Sc2In2Al3As7 (Cm)

This crystal was derived from Sc2In2Ga3N7 (Cm; itself made from ScN by substitution) by replacing Ga by Al, then replacing N by As.

Method
The geometry is from r2SCAN (VASP, 520 eV cutoff) under symmetry constraints. Single-point runs followed with TASK (VASP). Values from PBEsol (VASP) and the machine-learned potential PET-OMat-S follow a separate relaxation.

Computing times, on virtual CPUs of a shared AMD EPYC server
Method | k-points | One run
r2SCAN (VASP) | 7×7×4 | 4.3 min on 12 CPUs
PBEsol (VASP) | 7×7×4 | 3.2 min on 8 CPUs
TASK (VASP) | 7×7×4 | 25 min on 8 CPUs
HSE06 (VASP) | 4×4×2 | 29 min on 16 CPUs
PET-OMat-S | n/a | under 1 s on 1 CPU
One run is the wall time to compute the 14-atom cell from scratch, at fixed geometry with those k-points, plus any analysis of its bands, orbitals and charges, which differs between methods.

TASK is a meta-GGA for band gaps, whose exchange depends strongly on the kinetic energy density, with LDA correlation. The density of states is a broadened average over interpolated bands, and can be 20% or more from the value at the Fermi level itself.

Properties
Method | Formation energy (eV/atom) | Volume per atom (Å³) | Bulk modulus (GPa) | Density of states within 0.4 eV of E_F (states/eV per atom)
r2SCAN | −0.538 | 20.36 | n/a | 0.29
PBEsol | −0.434 | 20.05 | n/a | 0.33
PET-OMat-S | −0.400 | 20.87 | 70 | n/a
TASK | n/a | n/a | n/a | 0.23

It has no band gap in r2SCAN, and the states at the Fermi level are mainly As p.

Stability
At 0 K, PET-OMat-S finds no imaginary vibration in a supercell of 56 atoms.

Structure
The crystal is monoclinic (Cm). Its primitive cell in POSCAR format:
Sc2In2Al3As7
1.0
-2.7444 -6.0807 0.0003
2.7444 -6.0807 0.0003
0 1.2692 8.5417
As Sc Al In
7 2 3 2
Direct
0.7977 0.7977 0.8569
0.0632 0.0632 0.7136
0.3546 0.3546 0.5471
0.6318 0.6318 0.432
0.9457 0.9457 0.2797
0.2103 0.2103 0.1584
0.4968 0.4968 0.0102
0.5654 0.5654 0.722
0.852 0.852 0.5535
0.0036 0.0036 0.001
0.1458 0.1458 0.4378
0.4318 0.4318 0.2816
0.2804 0.2804 0.8572
0.7206 0.7206 0.149